Mg6SeS5 (P-62m)

Mg6SeS5 was modelled from MgSe (P63mc) by relaxing it anew from the NiAs type structure, then replacing 83.3% of the Se by S in an ordered pattern.

r2SCAN: meta-GGA DFT (our DFT code), gave the structure
HSE06: hybrid DFT (VASP), at the r2SCAN geometry
PBEsol: plane-wave DFT (our DFT code), relaxed for itself
PET-OMAD-S: machine-learned potential, relaxed for itself

Computing times, on virtual CPUs of a shared AMD EPYC server
Method | k-points | One run
r2SCAN (our DFT code) | 4×5×5 | 55 s on 1 CPU
PBEsol (our DFT code) | 4×5×5 | 29 s on 1 CPU
r2SCAN+D4 (our DFT code) | 4×5×5 | 17 s on 1 CPU
HSE06 (VASP) | 2×3×3 | not given
DD-PBE0 (our DFT code) | 2×3×3 | 43 s on 1 CPU
HSE06+BSE (VASP) | 4×4×4 | not given
PET-OMAD-S | n/a | under 1 s on 1 CPU
One run is the wall time to compute the 12-atom cell from scratch, at fixed geometry with those k-points, plus any analysis of its bands, orbitals and charges, which differs between methods. One run of DD-PBE0 (our DFT code) leaves out the run for its permittivity. The time of a method with +BSE in its name includes its semilocal bands and screening, but not the run whose gap it borrows.

The formation energy's elemental references include the S8 molecule.

Hexagonal, P-62m (No. 189), with a = 6.375 Å, c = 6.193 Å
Mg 6i (0, 0.6579, 0.252)
Se 1a (0, 0, 0)
S 2c (1/3, 2/3, 0), 3g (0, 0.3332, 1/2)

At 0 K, r2SCAN finds no imaginary vibration at the zone centre. Its r2SCAN energy of mixing from MgSe and MgS in the P63/mmc structure is +7 meV/atom.

Property | r2SCAN | HSE06 | PBEsol | PET-OMAD-S
Band gap (eV) | 3.87 | 4.20 | 3.14 | n/a
Formation energy (eV/atom) | −1.621 | n/a | −1.428 | −1.427
Volume per atom (Å³) | 18.16 | n/a | 17.95 | 17.98
Mean static permittivity | 13.6 | n/a | 14.1 | n/a
Bulk modulus (GPa) | n/a | n/a | 75 | 73
Harmonic-mean electron mass (m_e) | 0.419 | n/a | 0.410 | n/a
Harmonic-mean hole mass (m_e) | 0.59 | n/a | 0.54 | n/a
Long-wavelength refractive index | 2.25 | n/a | 2.40 | n/a
Shear modulus (GPa) | n/a | n/a | 44 | 41

In r2SCAN the gap is direct in this ordered cell; the valence edge is mainly S p and Se p; the conduction edge is mainly Mg s. HLE16 in the program VASP disagrees on the harmonic-mean electron mass, giving 0.256 m_e. Excitons were added by the Bethe-Salpeter equation (HSE06+BSE, in VASP), on r2SCAN bands moved rigidly to the gap of HSE06. The equation's k-mesh and limited bands can put its refractive index 5% off, or 10% near the absorption edge. HSE06's gap is often 1 to 3 eV too narrow in a wide-gap crystal, and about 1 eV in a thin film, which puts the excitons too low by as much, and an index up to 15% too high. In HSE06+BSE, the mean refractive index at 589 nm is 2.55.